Relaxed structures: Cd2STe

Hydrostatic pressure was applied to Cd2STe. The atoms and the lattice relaxed at each pressure.

Cd2STe (R3m), at 0.5 GPa, relaxed in PBEsol (Quantum ESPRESSO):
{"group": "R3m", "cell": {"a": 4.342, "c": 42.719}, "sites": [["Cd", "3a", 0, 0, 0.0084], ["Cd", "3a", 0, 0, 0.2495], ["Cd", "3a", 0, 0, 0.4912], ["Cd", "3a", 0, 0, 0.7502], ["S", "3a", 0, 0, 0.4325], ["S", "3a", 0, 0, 0.6909], ["Te", "3a", 0, 0, 0.1845], ["Te", "3a", 0, 0, 0.9427]]}

Cd2STe (R3m), at 1 GPa, relaxed in PBEsol (Quantum ESPRESSO):
{"group": "R3m", "cell": {"a": 4.327, "c": 42.593}, "sites": [["Cd", "3a", 0, 0, 0.0085], ["Cd", "3a", 0, 0, 0.2495], ["Cd", "3a", 0, 0, 0.4911], ["Cd", "3a", 0, 0, 0.7502], ["S", "3a", 0, 0, 0.4324], ["S", "3a", 0, 0, 0.6909], ["Te", "3a", 0, 0, 0.1845], ["Te", "3a", 0, 0, 0.9428]]}

Cd2STe (R3m), at 1.5 GPa, relaxed in PBEsol (Quantum ESPRESSO):
{"group": "R3m", "cell": {"a": 4.313, "c": 42.471}, "sites": [["Cd", "3a", 0, 0, 0.2498], ["Cd", "3a", 0, 0, 0.5089], ["Cd", "3a", 0, 0, 0.7505], ["Cd", "3a", 0, 0, 0.9914], ["S", "3a", 0, 0, 0.3091], ["S", "3a", 0, 0, 0.5677], ["Te", "3a", 0, 0, 0.0571], ["Te", "3a", 0, 0, 0.8154]]}
